HfVN2F2 (Pm)

This crystal was built from HfTiN2F2 (Pm; itself made from TiO2 by substitution) by replacing Ti by V.

Structure relaxed by PBEsol in a DFT program. Relaxed separately: the machine-learned potential PET-OMat-S.

Computing times, on virtual CPUs of a shared Intel Xeon (Granite Rapids) server
Method | k-points | One run
PBEsol | 8×12×8 | 2.6 min on 4 CPUs
r2SCAN | 8×12×8 | 2.9 min on 4 CPUs
HSE06+D3(BJ)-ATM | 5×7×5 | 5.6 min on 4 CPUs
PET-OMat-S | n/a | under 1 s on 1 CPU
One run is the wall time to compute the 6-atom cell from scratch, at fixed geometry with those k-points, plus any analysis of its bands, orbitals and charges, which differs between methods.

A machine-learned potential finds that this structure, once disturbed, distorts and gains at least 9 meV per atom. The density of states is a broadened average over interpolated bands, and can be 20% or more from the value at the Fermi level itself. Bulk HfVN2F2 was computed with parallel spins. At its relaxed geometry under PBEsol, the lower of two antiparallel starts ends about 25 meV per magnetic atom higher, and no other order was tried.

Property | PBEsol | PET-OMat-S
Formation energy (eV/atom) | −1.993 | n/a
Spin moment per atom (μB) | 0.17 | n/a
Volume per atom (Å³) | 12.17 | 12.34
Bulk modulus (GPa) | n/a | 114
Density of states at E_F (states/eV per atom) | 0.43 | n/a

It has no band gap in PBEsol, and the states at the Fermi level are mainly V d.

At 0 K, PET-OMat-S finds it unstable, with imaginary vibration in a supercell of 48 atoms (down to 92i cm⁻¹).

The crystal is monoclinic (Pm). Its primitive cell in POSCAR format:
HfVN2F2
1.0
-0.011 0 -4.7739
0 3.1794 0
4.8103 0 0.0112
N F V Hf
2 2 1 1
Direct
0.3031 0.5 0.6657
0.2304 0 0.1897
0.7855 0 0.8079
0.714 0.5 0.3105
0.4247 0 0.5129
0.0423 0.5 0.0133